Relaxed structures: Li6MgCl8

In Li6MgCl8, every Mg atom was replaced by Ca, Ni, Zn or Cd. Each began in the structure of Li6MgCl8, and the atoms and the lattice relaxed within its symmetry.

Li6MgCl8 (Fm-3m), relaxed in LDA (VASP):
{"group": "Fm-3m", "cell": {"a": 9.966}, "sites": [["Cl", "8c", 0.25, 0.25, 0.25], ["Cl", "24e", 0, 0, 0.2458], ["Li", "24d", 0, 0.25, 0.25], ["Mg", "4a", 0, 0, 0]]}

Li6NiCl8 (Fm-3m), spin-polarized, relaxed in LDA (VASP):
{"group": "Fm-3m", "cell": {"a": 9.88}, "sites": [["Cl", "8c", 0.25, 0.25, 0.25], ["Cl", "24e", 0, 0, 0.238], ["Li", "24d", 0, 0.25, 0.25], ["Ni", "4a", 0, 0, 0]]}

Li6ZnCl8 (Fm-3m), relaxed in LDA (VASP):
{"group": "Fm-3m", "cell": {"a": 9.936}, "sites": [["Cl", "8c", 0.25, 0.25, 0.25], ["Cl", "24e", 0, 0, 0.2436], ["Li", "24d", 0, 0.25, 0.25], ["Zn", "4a", 0, 0, 0]]}

Li6CdCl8 (Fm-3m), relaxed in LDA (VASP):
{"group": "Fm-3m", "cell": {"a": 10.061}, "sites": [["Cd", "4a", 0, 0, 0], ["Cl", "8c", 0.25, 0.25, 0.25], ["Cl", "24e", 0, 0, 0.255], ["Li", "24d", 0, 0.25, 0.25]]}

Li6CdCl8 (Fm-3m), held on the lattice of Li6MgCl8, relaxed in LDA (VASP):
{"group": "Fm-3m", "cell": {"a": 9.966}, "sites": [["Cd", "4a", 0, 0, 0], ["Cl", "8c", 0.25, 0.25, 0.25], ["Cl", "24e", 0, 0, 0.2565], ["Li", "24d", 0, 0.25, 0.25]]}
